Crystal record: SrPdSn4 (Cmcm)

This crystal was modelled from CaPdIn4 (Cmcm) by replacing In by Sn, then replacing Ca by Sr.

How was it computed?
The geometry is from r2SCAN (VASP, 450 eV cutoff) under symmetry constraints. Values from PBEsol (VASP) and the machine-learned potential PET-OMAD-S follow a separate relaxation.

Computing times, on virtual CPUs of a shared Intel Xeon server
Method | k-points | One run
r2SCAN (VASP) | 8×8×5 | 4.8 min on 16 CPUs
PBEsol (VASP) | 8×8×5 | 3.3 min on 12 CPUs
PET-OMAD-S | n/a | under 1 s on 1 CPU
One run is the wall time to compute the 12-atom cell from scratch, at fixed geometry with those k-points, plus any analysis of its bands, orbitals and charges, which differs between methods.

The density of states is a broadened average over interpolated bands, and can be 20% or more from the value at the Fermi level itself.

Where are the atoms?
data_SrPdSn4
_symmetry_space_group_name_H-M 'Cmcm'
_symmetry_Int_Tables_number 63
_cell_length_a 4.607
_cell_length_b 18.334
_cell_length_c 7.377
_cell_angle_alpha 90
_cell_angle_beta 90
_cell_angle_gamma 90
loop_
_atom_site_label
_atom_site_fract_x
_atom_site_fract_y
_atom_site_fract_z
Sr1 0 0.62 0.25
Pd1 0 0.2875 0.25
Sn1 0 0 0
Sn2 0 0.434 0.25
Sn3 0 0.1886 0.5413

What does the calculation predict?
Property | Method and value
Formation energy (eV/atom) | r2SCAN gives −0.430, PBEsol gives −0.510, PET-OMAD-S gives −0.524
Volume per atom (Å³) | r2SCAN gives 25.96, PBEsol gives 25.16, PET-OMAD-S gives 24.99
Bulk modulus (GPa) | PET-OMAD-S gives 57
Density of states within 0.4 eV of E_F (states/eV per atom) | r2SCAN gives 0.43, PBEsol gives 0.46

It has no band gap in r2SCAN.

What is known of its stability?
At 0 K, PET-OMAD-S finds no imaginary vibration in a supercell of 24 atoms.